Computed properties of TiCu5 (Cmmm)

TiCu5 was derived from TiIr5 (Cmmm) by replacing Ir by Ru, then replacing Ru by Cu.

r2SCAN: meta-GGA DFT, gave the structure
HSE06: hybrid DFT, relaxed for itself
PBEsol: plane-wave DFT, relaxed for itself
MACE-MPA-0: machine-learned potential, relaxed for itself

Computing times, on virtual CPUs of a shared AMD EPYC server
Method | k-points | One run
r2SCAN | 10×10×9 | 67 s on 1 CPU
PBEsol | 10×10×9 | 44 s on 1 CPU
r2SCAN+SOC | 10×10×9 | 82 s on 2 CPUs
HSE06 | 8×8×7 | 40 s on 6 CPUs
MACE-MPA-0 | n/a | under 1 s on 1 CPU
One run is the wall time to compute the 6-atom cell from scratch, at fixed geometry with those k-points, plus any analysis of its bands, orbitals and charges, which differs between methods.

HSE06 tends to make a metal's bands too wide and its moments too large, so a GGA is often nearer to measurement. The density of states is a broadened average over interpolated bands, and can be 20% or more from the value at the Fermi level itself.

Orthorhombic, Cmmm (No. 65), with a = 3.773 Å, b = 10.840 Å, c = 3.623 Å
Ti 2a (0, 0, 0)
Cu 2c (0, 1/2, 1/2), 4i (0, 0.3314, 0), 4j (0, 0.1702, 1/2)

Property | r2SCAN | HSE06 | PBEsol | MACE-MPA-0
Formation energy (eV/atom) | 0.013 | 0.067 | 0.005 | −0.001
Volume per atom (Å³) | 12.35 | 12.76 | 12.17 | 12.86
Bulk modulus (GPa) | n/a | 130 | 159 | 128
Density of states at E_F (states/eV per atom) | 0.70 | 0.47 | 0.77 | n/a
Shear modulus (GPa) | n/a | 47 | 52 | 42
Debye temperature from elasticity (K) | n/a | 347 | 365 | 330
Highest phonon at Γ (cm⁻¹) | 263 | 244 | 265 | 236

It has no band gap in r2SCAN, and the states at the Fermi level are mainly Ti d and Cu d. It has none in HSE06 either.

At 0 K, r2SCAN finds no imaginary vibration at the zone centre.